Relaxed structures: SrCl2

In SrCl2, one Sr atom in 16 was replaced by Na or Ca. All runs used one cell of 48 atoms, in which the atoms and the lattice relaxed.

SrCl2 (Fm-3m), relaxed in r2SCAN+rVV10:
{"group": "Fm-3m", "cell": {"a": 6.951}, "sites": [["Cl", "8c", 0.25, 0.25, 0.25], ["Sr", "4a", 0, 0, 0]]}

Na substituting for Sr in SrCl2 (Fm-3m), 1 in 16, relaxed in r2SCAN:
{"group": "Im-3m", "cell": {"a": 13.972}, "sites": [["Cl", "16f", 0.1257, 0.1257, 0.1257], ["Cl", "48k", 0.1244, 0.3749, 0.3749], ["Na", "2a", 0, 0, 0], ["Sr", "6b", 0, 0, 0.5], ["Sr", "24h", 0, 0.2482, 0.2482]]}

Na substituting for Sr in SrCl2 (Fm-3m), 1 in 16, relaxed in PBEsol:
{"group": "Im-3m", "cell": {"a": 13.804}, "sites": [["Cl", "16f", 0.126, 0.126, 0.126], ["Cl", "48k", 0.1243, 0.3749, 0.3749], ["Na", "2a", 0, 0, 0], ["Sr", "6b", 0, 0, 0.5], ["Sr", "24h", 0, 0.2482, 0.2482]]}

Na substituting for Sr in SrCl2 (Fm-3m), 1 in 16, relaxed in r2SCAN+rVV10:
{"group": "Im-3m", "cell": {"a": 13.883}, "sites": [["Cl", "16f", 0.1252, 0.1252, 0.1252], ["Cl", "48k", 0.1245, 0.3748, 0.3748], ["Na", "2a", 0, 0, 0], ["Sr", "6b", 0, 0, 0.5], ["Sr", "24h", 0, 0.2483, 0.2483]]}

Ca substituting for Sr in SrCl2 (Fm-3m), 1 in 16, relaxed in r2SCAN:
{"group": "Im-3m", "cell": {"a": 13.955}, "sites": [["Ca", "2a", 0, 0, 0], ["Cl", "16f", 0.1221, 0.1221, 0.1221], ["Cl", "48k", 0.1252, 0.1252, 0.3746], ["Sr", "6b", 0, 0, 0.5], ["Sr", "24h", 0, 0.2489, 0.2489]]}

Ca substituting for Sr in SrCl2 (Fm-3m), 1 in 16, relaxed in r2SCAN+rVV10:
{"group": "Im-3m", "cell": {"a": 13.867}, "sites": [["Ca", "2a", 0, 0, 0], ["Cl", "16f", 0.1221, 0.1221, 0.1221], ["Cl", "48k", 0.1252, 0.1252, 0.3746], ["Sr", "6b", 0, 0, 0.5], ["Sr", "24h", 0, 0.249, 0.249]]}
